Relaxed structures: K2Al2O3F2

The amount of Ga in K2Al2O3F2 was varied, by putting it in place of one Al atom in cells of 36 and 18 atoms. In each cell the atoms and the lattice relaxed.

K2Al2O3F2 (C2/m), relaxed in HSE06:
{"group": "C2/m", "cell": {"a": 11.293, "b": 8.197, "c": 6.15, "beta": 91.64}, "sites": [["Al", "8j", 0.126, 0.2996, 0.1439], ["F", "8j", 0.131, 0.185, 0.3825], ["K", "4i", 0.0991, 0, 0.7423], ["K", "4i", 0.1632, 0.5, 0.6641], ["O", "4e", 0.25, 0.25, 0], ["O", "4g", 0, 0.2391, 0], ["O", "4i", 0.1256, 0.5, 0.2322]]}

K2Al2O3F2 (C2/m), relaxed in PBEsol:
{"group": "C2/m", "cell": {"a": 11.289, "b": 8.158, "c": 6.087, "beta": 91.82}, "sites": [["Al", "8j", 0.1256, 0.2979, 0.1469], ["F", "8j", 0.1324, 0.1828, 0.389], ["K", "4i", 0.1013, 0, 0.7449], ["K", "4i", 0.1633, 0.5, 0.6675], ["O", "4e", 0.25, 0.25, 0], ["O", "4g", 0, 0.2338, 0], ["O", "4i", 0.1235, 0.5, 0.2367]]}

K2Al2O3F2 (C2/m), relaxed in r2SCAN:
{"group": "C2/m", "cell": {"a": 11.251, "b": 8.148, "c": 6.087, "beta": 91.75}, "sites": [["Al", "8j", 0.1258, 0.2982, 0.1467], ["F", "8j", 0.1319, 0.1834, 0.3879], ["K", "4i", 0.1003, 0, 0.7422], ["K", "4i", 0.1615, 0.5, 0.6688], ["O", "4e", 0.25, 0.25, 0], ["O", "4g", 0, 0.2363, 0], ["O", "4i", 0.1239, 0.5, 0.2352]]}

K2Al2O3F2 (C2/m), relaxed in r2SCAN+rVV10:
{"group": "C2/m", "cell": {"a": 11.201, "b": 8.104, "c": 6.037, "beta": 91.77}, "sites": [["Al", "8j", 0.1255, 0.2973, 0.1488], ["F", "8j", 0.1324, 0.1826, 0.392], ["K", "4i", 0.1015, 0, 0.7433], ["K", "4i", 0.1596, 0.5, 0.6718], ["O", "4e", 0.25, 0.25, 0], ["O", "4g", 0, 0.2339, 0], ["O", "4i", 0.1221, 0.5, 0.2373]]}

Ga substituting for Al in K2Al2O3F2 (C2/m), 12.5% Ga, relaxed in HSE06:
36
Lattice="0.0108 -8.2194 0.0286 -5.4998 -4.081 -6.1405 5.8051 4.1236 -6.2014" pbc="T T T"
O 0.293 -2.003 -12.31
K -0.829 -8.17 -10.741
K -1.599 -4.007 -10.242
F 1.729 -6.642 -9.986
F 1.733 -1.514 -9.987
F -1.315 -6.688 -8.521
F -1.263 -1.521 -8.532
K 2.085 -4.075 -8.276
K -3.569 -8.28 -8.168
K 1.282 0.022 -7.812
O -1.073 -4.1 -7.617
O 4.225 0.001 -7.502
Al -1.248 -5.732 -7.066
Al -1.198 -2.462 -7.063
Al 4.377 1.666 -7.061
Al 4.375 -1.656 -7.024
O 0.097 -6.356 -6.167
O -2.707 -6.013 -6.194
O 3.013 -5.931 -6.193
O -2.648 -2.14 -6.176
O 0.187 -1.887 -6.207
O -5.467 -10.276 -6.144
O 3.013 -2.217 -6.118
Al -4.039 -9.853 -5.269
Al -4.063 -6.547 -5.272
Ga 1.494 -5.668 -5.266
Al 1.528 -2.422 -5.26
O -3.945 -8.199 -4.768
O 1.305 -4.008 -4.585
K -0.959 -8.225 -4.522
K -1.725 -4.085 -4.032
F 1.588 -1.385 -3.867
F 1.623 -6.676 -3.703
F -1.351 -1.6 -2.374
F -1.416 -6.676 -2.319
K 1.155 -0.022 -1.577

Ga substituting for Al in K2Al2O3F2 (C2/m), 12.5% Ga, relaxed in PBEsol:
36
Lattice="0.0155 -8.1783 0.0334 -5.483 -4.0537 -6.0729 5.7948 4.1034 -6.1448" pbc="T T T"
O 0.293 -1.973 -12.17
K -0.822 -8.119 -10.638
K -1.599 -3.955 -10.162
F 1.744 -6.613 -9.849
F 1.747 -1.5 -9.841
F -1.322 -6.685 -8.45
F -1.259 -1.501 -8.487
K 2.077 -4.045 -8.185
K -3.538 -8.259 -8.061
K 1.294 0.03 -7.729
O -0.974 -4.081 -7.59
O 4.17 0.004 -7.42
Al -1.221 -5.701 -7.01
Al -1.169 -2.449 -7.016
Al 4.357 -1.662 -6.963
Al 4.357 1.678 -6.998
O 0.102 -6.372 -6.096
O -2.696 -5.911 -6.132
O 3.007 -5.833 -6.128
O -2.637 -2.18 -6.129
O 0.192 -1.823 -6.145
O 3.011 -2.263 -6.048
Al -4.008 -9.817 -5.202
Al -4.036 -6.493 -5.201
Ga 1.476 -5.629 -5.194
Al 1.514 -2.405 -5.185
O -3.877 -8.154 -4.721
K -0.96 -8.187 -4.471
O 1.218 -3.981 -4.488
K -1.718 -4.066 -3.993
F 1.609 -1.353 -3.798
F 1.648 -6.639 -3.628
F -1.343 -1.582 -2.381
F -1.414 -6.645 -2.33
K 1.152 -0.023 -1.55
O 0.036 -6.178 -0.002

Ga substituting for Al in K2Al2O3F2 (C2/m), 12.5% Ga, relaxed in r2SCAN:
36
Lattice="0.0106 -8.1665 0.0255 -5.4744 -4.0569 -6.0701 5.7912 4.0951 -6.1391" pbc="T T T"
O 0.31 -1.968 -12.181
K -0.821 -8.126 -10.615
K -1.573 -3.983 -10.166
F 1.744 -6.621 -9.844
F 1.743 -1.496 -9.844
F -1.318 -6.657 -8.461
F -1.263 -1.498 -8.474
K 2.058 -4.051 -8.164
K -3.569 -8.224 -8.051
K 1.318 0.021 -7.719
O -1.045 -4.074 -7.556
O 4.252 -0.002 -7.454
Al -1.232 -5.705 -7.007
Al -1.188 -2.436 -7.005
Al 4.372 -1.661 -6.974
Al 4.377 1.663 -7.008
O -5.446 -10.242 -6.068
O 0.11 -6.338 -6.112
O -2.681 -5.977 -6.114
O 3.01 -5.914 -6.127
O 3.002 -2.198 -6.066
O -2.634 -2.129 -6.106
O 0.188 -1.852 -6.142
Al -4.024 -9.807 -5.19
Al -4.044 -6.496 -5.192
Ga 1.495 -5.643 -5.198
Al 1.524 -2.396 -5.194
O -3.949 -8.151 -4.694
K -0.973 -8.171 -4.478
O 1.29 -3.983 -4.524
K -1.7 -4.065 -4.018
F 1.596 -1.366 -3.798
F 1.626 -6.639 -3.632
F -1.353 -1.568 -2.379
F -1.411 -6.653 -2.329
K 1.155 -0.02 -1.564

Ga substituting for Al in K2Al2O3F2 (C2/m), 12.5% Ga, relaxed in r2SCAN+rVV10:
36
Lattice="0.0119 -8.1231 0.0245 -5.4474 -4.035 -6.0192 5.7648 4.0717 -6.0887" pbc="T T T"
O 0.315 -1.949 -12.083
K -0.816 -8.087 -10.527
K -1.547 -3.964 -10.105
F 1.736 -6.592 -9.737
F 1.734 -1.489 -9.735
F -1.327 -6.628 -8.412
F -1.265 -1.481 -8.423
K 2.029 -4.034 -8.084
K -3.57 -8.179 -7.964
K 1.332 0.02 -7.647
O -1.003 -4.052 -7.515
O 4.234 -0.004 -7.399
Al -1.217 -5.677 -6.962
Al -1.176 -2.421 -6.96
Al 4.359 1.662 -6.963
Al 4.351 -1.663 -6.928
O 0.117 -6.322 -6.068
O -2.659 -5.926 -6.055
O 3 -5.864 -6.079
O -2.62 -2.139 -6.053
O 0.187 -1.823 -6.09
O -5.419 -10.199 -6.017
O 2.986 -2.2 -6.016
Al -4.002 -9.766 -5.136
Al -4.02 -6.453 -5.138
Ga 1.485 -5.617 -5.144
Al 1.512 -2.38 -5.138
O -3.925 -8.109 -4.652
O 1.252 -3.962 -4.47
K -0.979 -8.127 -4.448
K -1.68 -4.044 -3.998
F 1.598 -1.352 -3.746
F 1.628 -6.607 -3.581
F -1.345 -1.556 -2.386
F -1.406 -6.622 -2.334
K 1.153 -0.02 -1.548

Ga substituting for Al in K2Al2O3F2 (C2/m), 25% Ga, relaxed in HSE06:
18
Lattice="0.1653 0.0355 -6.1872 -5.6924 -4.1153 0.0506 -5.6953 4.1191 0.0032" pbc="T T T"
O -5.536 2.191 -6.171
O -5.593 -2.196 -6.143
Ga -4.137 -1.586 -5.283
Al -4.12 1.731 -5.299
O -4.137 0.111 -4.679
K -1.002 0.019 -4.575
K -7.464 0.089 -4.053
F -4.086 2.716 -3.867
F -4.073 -2.534 -3.68
F -7.08 2.544 -2.363
F -7.159 -2.612 -2.316
K -3.743 -0.053 -2.07
K -10.223 -0.012 -1.543
O -7.042 -0.023 -1.388
Al -7.129 -1.666 -0.855
Al -7.078 1.63 -0.878
O -8.52 2.045 -0.02
O -2.881 2.075 -0.038

Ga substituting for Al in K2Al2O3F2 (C2/m), 25% Ga, relaxed in PBEsol:
18
Lattice="0.1748 0.0375 -6.1233 -5.6831 -4.089 0.0605 -5.6903 4.0987 0.0105" pbc="T T T"
Ga -4.135 -1.575 -5.205
Al -4.116 1.731 -5.218
K -1.021 0.018 -4.551
O -4.198 0.115 -4.571
K -7.432 0.102 -4.011
F -4.05 2.731 -3.792
F -4.037 -2.534 -3.606
F -7.074 2.54 -2.378
F -7.157 -2.603 -2.328
K -3.721 -0.062 -2.012
K -10.174 -0.007 -1.503
O -7.041 -0.018 -1.365
Al -7.115 -1.674 -0.85
Al -7.068 1.647 -0.874
O -5.739 -2.267 0.037
O -2.815 -2.01 -0.018
O -2.869 2.017 -0.03
O -5.689 2.194 0.016

Ga substituting for Al in K2Al2O3F2 (C2/m), 25% Ga, relaxed in r2SCAN:
18
Lattice="0.1699 0.0324 -6.1212 -5.6661 -4.0851 0.053 -5.6736 4.0953 0.0098" pbc="T T T"
Ga -4.119 -1.583 -5.206
Al -4.104 1.725 -5.219
O -4.17 0.109 -4.592
K -1.012 0.013 -4.53
K -7.396 0.086 -4.03
F -4.055 2.715 -3.793
F -4.04 -2.535 -3.612
F -7.054 2.541 -2.371
F -7.139 -2.593 -2.328
K -3.743 -0.054 -2.006
K -10.155 -0.006 -1.521
O -7.013 -0.017 -1.371
Al -7.095 -1.666 -0.857
Al -7.047 1.642 -0.879
O -5.722 -2.241 0.03
O -2.859 2.034 -0.024
O -8.478 2.068 -0.008
O -5.671 2.171 0.012

Ga substituting for Al in K2Al2O3F2 (C2/m), 25% Ga, relaxed in r2SCAN+rVV10:
18
Lattice="0.1686 0.0299 -6.0705 -5.6368 -4.059 0.0507 -5.6474 4.0735 0.0109" pbc="T T T"
Ga -4.105 -1.583 -5.151
Al -4.091 1.721 -5.161
K -1.029 0.01 -4.499
O -4.187 0.106 -4.538
K -7.33 0.082 -4.014
F -4.021 2.704 -3.737
F -4.004 -2.525 -3.559
F -7.014 2.536 -2.377
F -7.105 -2.577 -2.339
K -3.747 -0.049 -1.97
K -10.091 -0.003 -1.504
O -6.962 -0.013 -1.366
Al -7.057 -1.664 -0.863
Al -7.01 1.646 -0.883
O -5.695 -2.248 0.029
O -2.794 -2.004 -0.026
O -2.848 2.011 -0.027
O -5.647 2.184 0.017
